Crystal record: TlAu3NI (P3m1)

TlAu3NI was modelled from CsAu3NI (P3m1; itself made from CsCu3S2 by substitution) by replacing Cs by Tl.

The geometry is from PBEsol (VASP, 520 eV cutoff) under symmetry constraints. Values from the machine-learned potential PET-OMAD-S follow a separate relaxation.

Computing times, on virtual CPUs of a shared server
Method | k-points | One run
PBEsol (VASP) | 8×8×6 | 2.8 min on 1 CPU
PET-OMAD-S | n/a | under 1 s on 1 CPU
One run is the wall time to compute the 6-atom cell from scratch, at fixed geometry with those k-points, plus any analysis of its bands, orbitals and charges, which differs between methods.

A machine-learned potential finds that this structure, once disturbed, distorts and gains at least 60 meV per atom. Spin-orbit coupling is left out of the properties listed below, though the crystal holds I and Tl. The formation energy's elemental references include the I2 molecule.

The crystal is trigonal (P3m1). Its primitive cell in extended XYZ format, in Å:
6
Lattice="5.6826 0 0 -2.8413 4.9212 0 0 0 5.6573" pbc="T T T"
N 0 0 4.111
I 2.841 1.64 1.88
Tl 0 3.281 3.574
Au 2.841 3.263 5.298
Au 4.246 0.829 5.298
Au 1.436 0.829 5.298

Band gap (eV): PBEsol gives 0.27
Formation energy (eV/atom): PBEsol gives 0.395, PET-OMAD-S gives 0.421
Volume per atom (Å³): PBEsol gives 26.37, PET-OMAD-S gives 26.38
Bulk modulus (GPa): PET-OMAD-S gives 25

In GPAW, PBEsol gives a formation energy of 0.444 eV/atom.

At 0 K, PET-OMAD-S finds no imaginary vibration in a supercell of 48 atoms. In PBEsol it is unstable against its elements.